Computed properties of Mg2PbCu2In2 (C2/m)

Mg2PbCu2In2 was built from Mg3Ag2In2 (Cmmm) by replacing Ag by Cu, then replacing 33.3% of the Mg by Pb in an ordered pattern.

GPAW relaxed the cell in PBEsol, with GPAW's PBE PAW data sets, plane waves to 550 eV, Gaussian smearing of 0.1 eV. A copy was also relaxed with the machine-learned potential PET-OMat-S.

Computing times, on virtual CPUs of a shared Intel Xeon server
Method | k-points | One run
PBEsol (GPAW) | 10×10×3 | 5.5 min on 8 CPUs
r2SCAN (GPAW) | 10×10×3 | 12 min on 8 CPUs
PET-OMat-S | n/a | under 1 s on 1 CPU
One run is the wall time to compute the 14-atom cell from scratch, at fixed geometry with those k-points, plus any analysis of its bands, orbitals and charges, which differs between methods.

A machine-learned potential finds that this structure, once disturbed, distorts and gains at least 6 meV per atom. The density of states is a broadened average over interpolated bands, and can be 20% or more from the value at the Fermi level itself.

Property | Method and value
Formation energy (eV/atom) | PBEsol gives −0.013, PET-OMat-S gives −0.011
Volume per atom (Å³) | PBEsol gives 20.14, PET-OMat-S gives 21.39
Density of states within 0.4 eV of E_F (states/eV per atom) | PBEsol gives 0.37

It has no band gap in PBEsol.

At 0 K, PET-OMat-S finds a vibration that is very soft or unstable.

The crystal is monoclinic (C2/m). Its primitive cell in extended XYZ format, in Å:
14
Lattice="-3.1783 0.005 -3.0953 3.1783 -0.005 -3.0953 -1.5661 -14.3278 0" pbc="T T T"
Mg 1.601 -14.313 -3.095
Mg 0.011 -0.019 -3.095
Mg 1.619 -11.097 -3.095
Mg -0.007 -3.236 -3.095
Pb -1.546 -11.11 -3.095
Pb -3.198 -3.213 -3.095
Cu -1.593 -1.489 -4.627
Cu -1.593 -1.489 -1.564
Cu 0.027 -12.839 -4.659
Cu 0.027 -12.839 -1.531
In -1.585 -5.795 -4.64
In -1.585 -5.795 -1.551
In 0.019 -8.533 -4.646
In 0.019 -8.533 -1.544